Relaxed structures: ScIn2Ga2N5

In ScIn2Ga2N5, a fraction x of the Ga atoms was replaced by Al. Every composition used one cell of 10 atoms with 2 of these sites, and the atoms and the lattice relaxed.

ScIn2Ga2N5 (Cm), relaxed in PBEsol (our DFT code):
{"group": "Cm", "cell": {"a": 11.082, "b": 3.356, "c": 8.283, "beta": 119.05}, "sites": [["Ga", "2a", 0.0942, 0.5, 0.3993], ["Ga", "2a", 0.3027, 0.5, 0.203], ["In", "2a", 0.0093, 0, 0.0162], ["In", "2a", 0.3928, 0, 0.5857], ["N", "2a", 0.1039, 0.5, 0.6409], ["N", "2a", 0.2187, 0, 0.0646], ["N", "2a", 0.2787, 0.5, 0.4221], ["N", "2a", 0.4003, 0, 0.849], ["N", "2a", 0.499, 0.5, 0.2702], ["Sc", "2a", 0.2004, 0, 0.7989]]}

ScIn2Ga2N5 (Cm), relaxed in r2SCAN+SOC (our DFT code):
{"group": "Cm", "cell": {"a": 11.11, "b": 3.363, "c": 8.3, "beta": 119.06}, "sites": [["Ga", "2a", 0.094, 0.5, 0.3992], ["Ga", "2a", 0.3029, 0.5, 0.2033], ["In", "2a", 0.0097, 0, 0.0168], ["In", "2a", 0.3923, 0, 0.5851], ["N", "2a", 0.1033, 0.5, 0.6401], ["N", "2a", 0.219, 0, 0.0654], ["N", "2a", 0.2781, 0.5, 0.4216], ["N", "2a", 0.4011, 0, 0.8492], ["N", "2a", 0.4988, 0.5, 0.2704], ["Sc", "2a", 0.2008, 0, 0.799]]}

ScIn2Ga2N5 (Cm), relaxed in LDA (CP2K):
{"group": "Cm", "cell": {"a": 11.022, "b": 3.339, "c": 8.24, "beta": 119.03}, "sites": [["Ga", "2a", 0.0945, 0.5, 0.3994], ["Ga", "2a", 0.3027, 0.5, 0.2026], ["In", "2a", 0.0089, 0, 0.0159], ["In", "2a", 0.3931, 0, 0.5861], ["N", "2a", 0.1043, 0.5, 0.6414], ["N", "2a", 0.2185, 0, 0.0642], ["N", "2a", 0.279, 0.5, 0.4221], ["N", "2a", 0.3996, 0, 0.8489], ["N", "2a", 0.4992, 0.5, 0.2703], ["Sc", "2a", 0.2001, 0, 0.799]]}

ScIn2AlGaN5 (Cm), relaxed in PBEsol (our DFT code):
{"group": "Cm", "cell": {"a": 11.008, "b": 3.336, "c": 8.25, "beta": 119.08}, "sites": [["Al", "2a", 0.0936, 0.5, 0.3993], ["Ga", "2a", 0.3046, 0.5, 0.2047], ["In", "2a", 0.0106, 0, 0.0197], ["In", "2a", 0.3911, 0, 0.5841], ["N", "2a", 0.0038, 0, 0.2776], ["N", "2a", 0.1026, 0.5, 0.6344], ["N", "2a", 0.2201, 0, 0.0643], ["N", "2a", 0.2735, 0.5, 0.4197], ["N", "2a", 0.4008, 0, 0.8497], ["Sc", "2a", 0.1992, 0, 0.7966]]}

ScIn2AlGaN5 (Cm), relaxed in r2SCAN+SOC (our DFT code):
{"group": "Cm", "cell": {"a": 11.029, "b": 3.34, "c": 8.266, "beta": 119.05}, "sites": [["Al", "2a", 0.0935, 0.5, 0.3993], ["Ga", "2a", 0.3047, 0.5, 0.2051], ["In", "2a", 0.0109, 0, 0.0203], ["In", "2a", 0.3907, 0, 0.5835], ["N", "2a", 0.0037, 0, 0.2781], ["N", "2a", 0.1021, 0.5, 0.6332], ["N", "2a", 0.2205, 0, 0.0651], ["N", "2a", 0.2727, 0.5, 0.4192], ["N", "2a", 0.4016, 0, 0.8497], ["Sc", "2a", 0.1996, 0, 0.7966]]}

ScIn2AlGaN5 (Cm), relaxed in LDA (CP2K):
{"group": "Cm", "cell": {"a": 10.935, "b": 3.316, "c": 8.202, "beta": 119.04}, "sites": [["Al", "2a", 0.094, 0.5, 0.3997], ["Ga", "2a", 0.3048, 0.5, 0.2044], ["In", "2a", 0.0104, 0, 0.02], ["In", "2a", 0.3911, 0, 0.5843], ["N", "2a", 0.0044, 0, 0.2785], ["N", "2a", 0.1029, 0.5, 0.634], ["N", "2a", 0.2201, 0, 0.0638], ["N", "2a", 0.2733, 0.5, 0.4195], ["N", "2a", 0.4002, 0, 0.8496], ["Sc", "2a", 0.1988, 0, 0.7962]]}

ScIn2Al2N5 (Cm), relaxed in PBEsol (our DFT code):
{"group": "Cm", "cell": {"a": 10.929, "b": 3.316, "c": 8.211, "beta": 119.03}, "sites": [["Al", "2a", 0.1959, 0, 0.7957], ["Al", "2a", 0.4076, 0, 0.6017], ["In", "2a", 0.1105, 0.5, 0.4192], ["In", "2a", 0.4876, 0.5, 0.9782], ["N", "2a", 0.001, 0, 0.7235], ["N", "2a", 0.0982, 0.5, 0.1513], ["N", "2a", 0.2284, 0, 0.5877], ["N", "2a", 0.2744, 0.5, 0.9278], ["N", "2a", 0.3965, 0, 0.3644], ["Sc", "2a", 0.2999, 0.5, 0.2005]]}

ScIn2Al2N5 (Cm), relaxed in r2SCAN (our DFT code):
{"group": "Cm", "cell": {"a": 10.946, "b": 3.317, "c": 8.228, "beta": 118.96}, "sites": [["Al", "2a", 0.0922, 0.5, 0.3981], ["Al", "2a", 0.3043, 0.5, 0.2049], ["In", "2a", 0.0128, 0, 0.0225], ["In", "2a", 0.3891, 0, 0.5802], ["N", "2a", 0.1031, 0.5, 0.6343], ["N", "2a", 0.2261, 0, 0.0733], ["N", "2a", 0.2707, 0.5, 0.4114], ["N", "2a", 0.4026, 0, 0.8488], ["N", "2a", 0.4986, 0.5, 0.2769], ["Sc", "2a", 0.2005, 0, 0.7996]]}

ScIn2Al2N5 (Cm), relaxed in r2SCAN+SOC (our DFT code):
{"group": "Cm", "cell": {"a": 10.944, "b": 3.317, "c": 8.227, "beta": 118.96}, "sites": [["Al", "2a", 0.1957, 0, 0.7951], ["Al", "2a", 0.4078, 0, 0.6019], ["In", "2a", 0.1108, 0.5, 0.4197], ["In", "2a", 0.4873, 0.5, 0.9776], ["N", "2a", 0.0014, 0, 0.7231], ["N", "2a", 0.0974, 0.5, 0.1512], ["N", "2a", 0.2292, 0, 0.5885], ["N", "2a", 0.2739, 0.5, 0.9267], ["N", "2a", 0.3969, 0, 0.3657], ["Sc", "2a", 0.2995, 0.5, 0.2004]]}
